Computed properties of Cs4CdAs2 (R-3m)

This crystal was derived from K4CdAs2 (R-3m) by replacing K by Cs.

How was it computed?
HSE06: hybrid DFT (our DFT code), gave the structure
G0W0@HSE06: many-body GW (VASP), at the HSE06 geometry
r2SCAN: meta-GGA DFT (our DFT code), relaxed for itself

Computing times, on virtual CPUs of a shared Intel Xeon server
Method | k-points | One run
HSE06 (our DFT code) | 3×3×3 | 9.7 min on 2 CPUs
r2SCAN (our DFT code) | 5×5×5 | 3.1 min on 2 CPUs
LAK (VASP) | 5×5×5 | not given
HISS (our DFT code) | 3×3×3 | 2.3 min on 8 CPUs
G0W0@HSE06 (VASP) | 2×2×2 | not given
evGW@r2SCAN (VASP) | 2×2×2 | not given
One run is the wall time to compute the 7-atom cell from scratch, at fixed geometry with those k-points, plus any analysis of its bands, orbitals and charges, which differs between methods. Semilocal runs correct the energies, forces and stresses of HSE06 (our DFT code) and HISS (our DFT code) for a coarse k-mesh, and a single run's time leaves them out.

The G0W0@HSE06 gap is rough, as its basis and k-mesh aren't fully converged. The HSE06 k-mesh is coarse, which can put its gap about 0.05 eV off.

Where are the atoms?
{"space_group": "R-3m (No. 166, hexagonal axes)", "abc_angstrom": [6.38, 6.38, 29.259], "angles": [90, 90, 120], "sites": [["Cs", "6c", 0, 0, 0.2081], ["Cs", "6c", 0, 0, 0.3858], ["As", "6c", 0, 0, 0.0853], ["Cd", "3a", 0, 0, 0]]}

What is known of its stability?
At 0 K, PBEsol in our DFT code finds no imaginary vibration at the zone centre.

What does the calculation predict?
Property | HSE06 | G0W0@HSE06 | r2SCAN
Band gap (eV) | 1.10 | 1.61 | 0.87
Formation energy (eV/atom) | −0.469 | n/a | −0.562
Volume per atom (Å³) | 49.12 | n/a | 48.52
Bulk modulus (GPa) | 12 | n/a | 12
Harmonic-mean electron mass (m_e) | 0.278 | n/a | 0.289

In HSE06 the gap is indirect. evGW@r2SCAN tends to overestimate gaps. The self-consistent evGW@r2SCAN in the program VASP gives a band gap of 1.69 eV. The machine-learned potential PET-OMAD-S+D3(BJ) disagrees on the volume per atom, giving 42.94 Å³. LDA in the program VASP disagrees on the volume per atom, giving 43.53 Å³.